Relaxed structures: HfTi3N4

The amount of Zr in strained HfTi3N4 was varied, by putting it in place of one Ti atom (site 2 of 2) in cells of 32 and 16 atoms. In each cell the atoms and the lattice normal to the strained plane relaxed.

HfTi3N4 (Cmmm), under +1% of biaxial strain in the (001) plane ({110} on the underlying cubic axes), relaxed in PBEsol (VASP):
{"group": "Cmmm", "cell": {"a": 6.115, "b": 8.665, "c": 3.02}, "sites": [["Hf", "2c", 0, 0.5, 0.5], ["N", "4g", 0.2425, 0, 0], ["N", "4j", 0, 0.2466, 0.5], ["Ti", "2d", 0, 0, 0.5], ["Ti", "4e", 0.25, 0.25, 0]]}

HfTi3N4 (Cmmm), under +1% of biaxial strain in the (001) plane ({110} on the underlying cubic axes), relaxed in r2SCAN (GPAW):
{"group": "Cmmm", "cell": {"a": 6.115, "b": 8.665, "c": 3.064}, "sites": [["Hf", "2c", 0, 0.5, 0.5], ["N", "4g", 0.2431, 0, 0], ["N", "4j", 0, 0.2465, 0.5], ["Ti", "2d", 0, 0, 0.5], ["Ti", "4e", 0.25, 0.25, 0]]}

Zr substituting for Ti (site 2 of 2) in HfTi3N4 (Cmmm), under +1% of biaxial strain in the (001) plane ({110} on the underlying cubic axes), 8.33% Zr, relaxed in PBEsol (VASP):
{"group": "Immm", "cell": {"a": 6.115, "b": 8.665, "c": 12.199}, "sites": [["Hf", "2b", 0, 0.5, 0.5], ["Hf", "2d", 0, 0.5, 0], ["Hf", "4j", 0, 0.5, 0.2512], ["N", "4g", 0, 0.2464, 0], ["N", "4h", 0, 0.2523, 0.5], ["N", "8l", 0, 0.2465, 0.251], ["N", "8m", 0.2421, 0, 0.1242], ["N", "8m", 0.2492, 0, 0.3714], ["Ti", "2a", 0, 0, 0], ["Ti", "4i", 0, 0, 0.2477], ["Ti", "16o", 0.2459, 0.2475, 0.1263], ["Zr", "2c", 0, 0, 0.5]]}

Zr substituting for Ti (site 2 of 2) in HfTi3N4 (Cmmm), under +1% of biaxial strain in the (001) plane ({110} on the underlying cubic axes), 16.7% Zr, relaxed in PBEsol (VASP):
{"group": "Immm", "cell": {"a": 6.115, "b": 6.158, "c": 8.665}, "sites": [["Hf", "2b", 0, 0.5, 0.5], ["Hf", "2c", 0, 0, 0.5], ["N", "4i", 0, 0, 0.2465], ["N", "4j", 0, 0.5, 0.2519], ["N", "8n", 0.2487, 0.2446, 0], ["Ti", "2a", 0, 0, 0], ["Ti", "8k", 0.25, 0.25, 0.25], ["Zr", "2d", 0, 0.5, 0]]}

Zr substituting for Ti (site 2 of 2) in HfTi3N4 (Cmmm), under +1% of biaxial strain in the (001) plane ({110} on the underlying cubic axes), 16.7% Zr, relaxed in r2SCAN (GPAW):
{"group": "Immm", "cell": {"a": 6.115, "b": 6.239, "c": 8.665}, "sites": [["Hf", "2b", 0, 0.5, 0.5], ["Hf", "2c", 0, 0, 0.5], ["N", "4i", 0, 0, 0.2464], ["N", "4j", 0, 0.5, 0.2514], ["N", "8n", 0.2485, 0.2453, 0], ["Ti", "2a", 0, 0, 0], ["Ti", "8k", 0.25, 0.25, 0.25], ["Zr", "2d", 0, 0.5, 0]]}
